Crystal record: CrTi2MoN4 (R3m)

This crystal was built from CrTi2ZrN4 (R3m; itself made from TiN by substitution) by replacing Zr by Mo.

We optimised the atoms and lattice with plane-wave PBEsol in VASP, keeping the symmetry. We then ran r2SCAN (VASP) on the result. For comparison we relaxed it with the machine-learned potential MACE-MPA-0.

Computing times, on virtual CPUs of a shared Intel Xeon server
Method | k-points | One run
PBEsol (VASP) | 14×14×14 | not given
r2SCAN (VASP) | 14×14×14 | not given
OFR2 (VASP) | 14×14×14 | not given
MACE-MPA-0 | n/a | under 1 s on 1 CPU
PBEsol+DMFT (w2dynamics) | 14×14×14 | 19 min on 16 CPUs
One run is the wall time to compute the 8-atom cell from scratch, at fixed geometry with those k-points, plus any analysis of its bands, orbitals and charges, which differs between methods. DMFT's k-points and times are for primitive cells, which can have fewer atoms, and one run covers its bands and all the iterations of its loop.

A machine-learned potential finds that this structure, once disturbed, distorts and gains at least 26 meV per atom. The density of states is a broadened average over interpolated bands, and can be 20% or more from the value at the Fermi level itself. The spins were started parallel, and another order may lie lower.

The crystal is trigonal (R3m). Its primitive cell in fractional coordinates:
a, b, c = 2.958, 2.958, 9.896 Å; α, β, γ = 90°, 98.6°, 120°
N 0.2473 0.6236 0.8709
N 0.746 0.873 0.619
N 0.2585 0.1292 0.3877
N 0.7449 0.3724 0.1173
Ti 0.9974 0.9987 0.9962
Ti 0.4969 0.2485 0.7454
Cr 0.0083 0.5041 0.5124
Mo 0.5007 0.7504 0.2511

Formation energy (eV/atom): PBEsol gives −1.201, MACE-MPA-0 gives −1.051
Spin moment per atom (μB): PBEsol gives 0.28, r2SCAN gives 0.30
Volume per atom (Å³): PBEsol gives 9.23, MACE-MPA-0 gives 9.50
Bulk modulus (GPa): MACE-MPA-0 gives 260
Density of states at E_F (states/eV per atom): PBEsol gives 0.51, r2SCAN gives 0.41

It has no band gap in PBEsol, and the states at the Fermi level are mainly Ti d, Mo d and Cr d. Dynamical mean-field theory (PBEsol+DMFT in w2dynamics; U = 5.7 eV and J = 0.7 eV on Cr d; U = 3.7 eV and J = 0.53 eV on Mo d; U = 4.6 eV and J = 0.57 eV on Ti d; a static U of 6 eV on N p) describes the paramagnet at 600 K. Such results depend on U and J, and some true Mott insulators stay metals. The paramagnet is a bad metal, in which d electrons of Cr scatter too strongly to form quasiparticles, so it has no mass enhancement. It has unscreened d moments of up to 2.3 μB.

At 0 K, MACE-MPA-0 finds it unstable, with imaginary vibration in a supercell of 32 atoms (down to 82i cm⁻¹).